Relaxed structures: Ti5Al2

In Ti5Al2 at 6 GPa, every Ti atom was replaced by Mn, Zr or Hf. Each began in the structure of Ti5Al2, and the atoms and the lattice relaxed at 6 GPa within its symmetry.

Ti5Al2 (C2/m), at 6 GPa, relaxed in r2SCAN+rVV10:
{"group": "C2/m", "cell": {"a": 9.196, "b": 3.811, "c": 6.323, "beta": 96.54}, "sites": [["Al", "4i", 0.0714, 0.5, 0.7122], ["Ti", "2a", 0, 0, 0], ["Ti", "4i", 0.1439, 0, 0.4261], ["Ti", "4i", 0.2178, 0.5, 0.1418]]}

Mn5Al2 (C2/m), at 6 GPa, relaxed in r2SCAN:
{"group": "C2/m", "cell": {"a": 8.912, "b": 2.787, "c": 6.219, "beta": 98.88}, "sites": [["Al", "4i", 0.0718, 0.5, 0.7133], ["Mn", "2a", 0, 0, 0], ["Mn", "4i", 0.1533, 0, 0.4228], ["Mn", "4i", 0.2056, 0.5, 0.1395]]}

Mn5Al2 (C2/m), at 6 GPa, relaxed in PBEsol:
{"group": "C2/m", "cell": {"a": 8.908, "b": 2.778, "c": 6.195, "beta": 99.15}, "sites": [["Al", "4i", 0.0718, 0.5, 0.7139], ["Mn", "2a", 0, 0, 0], ["Mn", "4i", 0.1527, 0, 0.4237], ["Mn", "4i", 0.2067, 0.5, 0.1407]]}

Mn5Al2 (C2/m), at 6 GPa, relaxed in r2SCAN+rVV10:
{"group": "C2/m", "cell": {"a": 8.893, "b": 2.782, "c": 6.206, "beta": 98.9}, "sites": [["Al", "4i", 0.0718, 0.5, 0.7132], ["Mn", "2a", 0, 0, 0], ["Mn", "4i", 0.1532, 0, 0.4228], ["Mn", "4i", 0.2056, 0.5, 0.1395]]}

Zr5Al2 (C2/m), at 6 GPa, relaxed in r2SCAN:
{"group": "C2/m", "cell": {"a": 9.871, "b": 4.065, "c": 6.953, "beta": 96.67}, "sites": [["Al", "4i", 0.073, 0.5, 0.7154], ["Zr", "2a", 0, 0, 0], ["Zr", "4i", 0.1384, 0, 0.4292], ["Zr", "4i", 0.2182, 0.5, 0.1438]]}

Zr5Al2 (C2/m), at 6 GPa, relaxed in PBEsol:
{"group": "C2/m", "cell": {"a": 9.728, "b": 4.04, "c": 6.881, "beta": 96.74}, "sites": [["Al", "4i", 0.0734, 0.5, 0.7155], ["Zr", "2a", 0, 0, 0], ["Zr", "4i", 0.1383, 0, 0.4288], ["Zr", "4i", 0.2171, 0.5, 0.1434]]}

Zr5Al2 (C2/m), at 6 GPa, relaxed in r2SCAN+rVV10:
{"group": "C2/m", "cell": {"a": 9.841, "b": 4.057, "c": 6.934, "beta": 96.69}, "sites": [["Al", "4i", 0.073, 0.5, 0.7152], ["Zr", "2a", 0, 0, 0], ["Zr", "4i", 0.1384, 0, 0.4291], ["Zr", "4i", 0.2179, 0.5, 0.1435]]}

Hf5Al2 (C2/m), at 6 GPa, relaxed in r2SCAN:
{"group": "C2/m", "cell": {"a": 9.866, "b": 4.015, "c": 6.841, "beta": 96.8}, "sites": [["Al", "4i", 0.0714, 0.5, 0.7157], ["Hf", "2a", 0, 0, 0], ["Hf", "4i", 0.1401, 0, 0.4301], ["Hf", "4i", 0.2194, 0.5, 0.1447]]}

Hf5Al2 (C2/m), at 6 GPa, relaxed in PBEsol:
{"group": "C2/m", "cell": {"a": 9.708, "b": 4.012, "c": 6.777, "beta": 96.9}, "sites": [["Al", "4i", 0.072, 0.5, 0.7157], ["Hf", "2a", 0, 0, 0], ["Hf", "4i", 0.14, 0, 0.4299], ["Hf", "4i", 0.2174, 0.5, 0.1442]]}

Hf5Al2 (C2/m), at 6 GPa, relaxed in r2SCAN+rVV10:
{"group": "C2/m", "cell": {"a": 9.826, "b": 4.007, "c": 6.818, "beta": 96.81}, "sites": [["Al", "4i", 0.0714, 0.5, 0.7155], ["Hf", "2a", 0, 0, 0], ["Hf", "4i", 0.1401, 0, 0.4301], ["Hf", "4i", 0.219, 0.5, 0.1445]]}

Hf5Al2 (C2/m), at 6 GPa, relaxed in HSE06:
{"group": "C2/m", "cell": {"a": 9.987, "b": 4.002, "c": 6.897, "beta": 96.54}, "sites": [["Al", "4i", 0.0712, 0.5, 0.717], ["Hf", "2a", 0, 0, 0], ["Hf", "4i", 0.1401, 0, 0.4308], ["Hf", "4i", 0.2213, 0.5, 0.1456]]}
